Crystal record: TiNb2MoN4 (Pmm2)

The starting structure is that of NbN (P6_3/mmc), with 1/4 of the Nb replaced by Mo and 1/4 of the Nb replaced by Ti in one ordered arrangement.

PBEsol: plane-wave DFT (VASP), gave the structure
PET-OMat-S: machine-learned potential, relaxed for itself

Computing times, on virtual CPUs of a shared server
Method | k-points | One run
PBEsol (VASP) | 13×7×8 | 5 min on 1 CPU
r2SCAN+rVV10 (VASP) | 13×7×8 | 4.9 min on 4 CPUs
PET-OMat-S | n/a | under 1 s on 1 CPU
One run is the wall time to compute the 8-atom cell from scratch, at fixed geometry with those k-points, plus any analysis of its bands, orbitals and charges, which differs between methods.

The density of states is a broadened average over interpolated bands, and can be 20% or more from the value at the Fermi level itself.

data_TiNb2MoN4
_symmetry_space_group_name_H-M 'Pmm2'
_symmetry_Int_Tables_number 25
_cell_length_a 2.916
_cell_length_b 5.419
_cell_length_c 5.046
_cell_angle_alpha 90
_cell_angle_beta 90
_cell_angle_gamma 90
loop_
_atom_site_label
_atom_site_fract_x
_atom_site_fract_y
_atom_site_fract_z
N1 0 0.2443 0.9998
N2 0.5 0.2441 0.4994
Ti1 0.5 0 0.8322
Nb1 0.5 0.5 0.1657
Nb2 0 0.5 0.669
Mo1 0 0 0.3347

At 0 K, PET-OMat-S finds no imaginary vibration in a supercell of 32 atoms.

Property | PBEsol | PET-OMat-S
Formation energy (eV/atom) | −1.291 | −1.036
Volume per atom (Å³) | 9.97 | 10.34
Bulk modulus (GPa) | n/a | 312
Density of states at E_F (states/eV per atom) | 0.22 | n/a

It has no band gap in PBEsol, and the states at the Fermi level are mainly Nb d, Mo d and Ti d.